Relaxed structures: Hf6Zn4InPb

Biaxial strain was applied to Hf6Zn4InPb in the (001) plane. Positive strain is tensile. The atoms and the rest of the lattice relaxed, so that the only stress is the imposed one.

Hf6Zn4InPb (I4/mmm), relaxed in r2SCAN:
{"group": "I4/mmm", "cell": {"a": 4.36, "c": 24.277}, "sites": [["Hf", "4d", 0, 0.5, 0.25], ["Hf", "8g", 0, 0.5, 0.0976], ["In", "2a", 0, 0, 0], ["Pb", "2b", 0, 0, 0.5], ["Zn", "4e", 0, 0, 0.1729], ["Zn", "4e", 0, 0, 0.3277]]}

Hf6Zn4InPb (I4/mmm), +1% biaxial strain in the (001) plane, relaxed in r2SCAN:
{"group": "I4/mmm", "cell": {"a": 4.404, "c": 23.981}, "sites": [["Hf", "4d", 0, 0.5, 0.25], ["Hf", "8g", 0, 0.5, 0.0981], ["In", "2a", 0, 0, 0], ["Pb", "2b", 0, 0, 0.5], ["Zn", "4e", 0, 0, 0.1732], ["Zn", "4e", 0, 0, 0.3275]]}

Hf6Zn4InPb (I4/mmm), +1% biaxial strain in the (001) plane, relaxed in PBEsol:
{"group": "I4/mmm", "cell": {"a": 4.364, "c": 23.835}, "sites": [["Hf", "4d", 0, 0.5, 0.25], ["Hf", "8g", 0, 0.5, 0.0978], ["In", "2a", 0, 0, 0], ["Pb", "2b", 0, 0, 0.5], ["Zn", "4e", 0, 0, 0.1728], ["Zn", "4e", 0, 0, 0.3276]]}

Hf6Zn4InPb (I4/mmm), +1% biaxial strain in the (001) plane, relaxed in HSE06:
{"group": "I4/mmm", "cell": {"a": 4.424, "c": 24.19}, "sites": [["Hf", "4d", 0, 0.5, 0.25], ["Hf", "8g", 0, 0.5, 0.0973], ["In", "2a", 0, 0, 0], ["Pb", "2b", 0, 0, 0.5], ["Zn", "4e", 0, 0, 0.1729], ["Zn", "4e", 0, 0, 0.3279]]}

Hf6Zn4InPb (I4/mmm), +2% biaxial strain in the (001) plane, relaxed in r2SCAN:
{"group": "I4/mmm", "cell": {"a": 4.447, "c": 23.683}, "sites": [["Hf", "4d", 0, 0.5, 0.25], ["Hf", "8g", 0, 0.5, 0.0985], ["In", "2a", 0, 0, 0], ["Pb", "2b", 0, 0, 0.5], ["Zn", "4e", 0, 0, 0.1735], ["Zn", "4e", 0, 0, 0.3272]]}

Hf6Zn4InPb (I4/mmm), +2% biaxial strain in the (001) plane, relaxed in PBEsol:
{"group": "I4/mmm", "cell": {"a": 4.407, "c": 23.535}, "sites": [["Hf", "4d", 0, 0.5, 0.25], ["Hf", "8g", 0, 0.5, 0.0982], ["In", "2a", 0, 0, 0], ["Pb", "2b", 0, 0, 0.5], ["Zn", "4e", 0, 0, 0.1731], ["Zn", "4e", 0, 0, 0.3274]]}

Hf6Zn4InPb (I4/mmm), +2% biaxial strain in the (001) plane, relaxed in HSE06:
{"group": "I4/mmm", "cell": {"a": 4.468, "c": 23.912}, "sites": [["Hf", "4d", 0, 0.5, 0.25], ["Hf", "8g", 0, 0.5, 0.0977], ["In", "2a", 0, 0, 0], ["Pb", "2b", 0, 0, 0.5], ["Zn", "4e", 0, 0, 0.1732], ["Zn", "4e", 0, 0, 0.3277]]}

Hf6Zn4InPb (I4/mmm), +3% biaxial strain in the (001) plane, relaxed in r2SCAN:
{"group": "I4/mmm", "cell": {"a": 4.491, "c": 23.352}, "sites": [["Hf", "4d", 0, 0.5, 0.25], ["Hf", "8g", 0, 0.5, 0.0989], ["In", "2a", 0, 0, 0], ["Pb", "2b", 0, 0, 0.5], ["Zn", "4e", 0, 0, 0.174], ["Zn", "4e", 0, 0, 0.3268]]}

Hf6Zn4InPb (I4/mmm), +3% biaxial strain in the (001) plane, relaxed in PBEsol:
{"group": "I4/mmm", "cell": {"a": 4.451, "c": 23.229}, "sites": [["Hf", "4d", 0, 0.5, 0.25], ["Hf", "8g", 0, 0.5, 0.0986], ["In", "2a", 0, 0, 0], ["Pb", "2b", 0, 0, 0.5], ["Zn", "4e", 0, 0, 0.1735], ["Zn", "4e", 0, 0, 0.3271]]}

Hf6Zn4InPb (I4/mmm), +3% biaxial strain in the (001) plane, relaxed in HSE06:
{"group": "I4/mmm", "cell": {"a": 4.511, "c": 23.57}, "sites": [["Hf", "4d", 0, 0.5, 0.25], ["Hf", "8g", 0, 0.5, 0.0981], ["In", "2a", 0, 0, 0], ["Pb", "2b", 0, 0, 0.5], ["Zn", "4e", 0, 0, 0.1737], ["Zn", "4e", 0, 0, 0.3273]]}

Hf6Zn4InPb (I4/mmm), +3% biaxial strain in the (001) plane, other dimensions held, relaxed in r2SCAN:
{"group": "I4/mmm", "cell": {"a": 4.491, "c": 24.277}, "sites": [["Hf", "4d", 0, 0.5, 0.25], ["Hf", "8g", 0, 0.5, 0.099], ["In", "2a", 0, 0, 0], ["Pb", "2b", 0, 0, 0.5], ["Zn", "4e", 0, 0, 0.1736], ["Zn", "4e", 0, 0, 0.3272]]}

Hf6Zn4InPb (I4/mmm), +3% biaxial strain in the (001) plane, other dimensions held, relaxed in PBEsol:
{"group": "I4/mmm", "cell": {"a": 4.451, "c": 24.136}, "sites": [["Hf", "4d", 0, 0.5, 0.25], ["Hf", "8g", 0, 0.5, 0.0988], ["In", "2a", 0, 0, 0], ["Pb", "2b", 0, 0, 0.5], ["Zn", "4e", 0, 0, 0.1732], ["Zn", "4e", 0, 0, 0.3273]]}

Hf6Zn4InPb (I4/mmm), +3% biaxial strain in the (001) plane, other dimensions held, relaxed in HSE06:
{"group": "I4/mmm", "cell": {"a": 4.511, "c": 24.459}, "sites": [["Hf", "4d", 0, 0.5, 0.25], ["Hf", "8g", 0, 0.5, 0.0981], ["In", "2a", 0, 0, 0], ["Pb", "2b", 0, 0, 0.5], ["Zn", "4e", 0, 0, 0.1732], ["Zn", "4e", 0, 0, 0.3277]]}
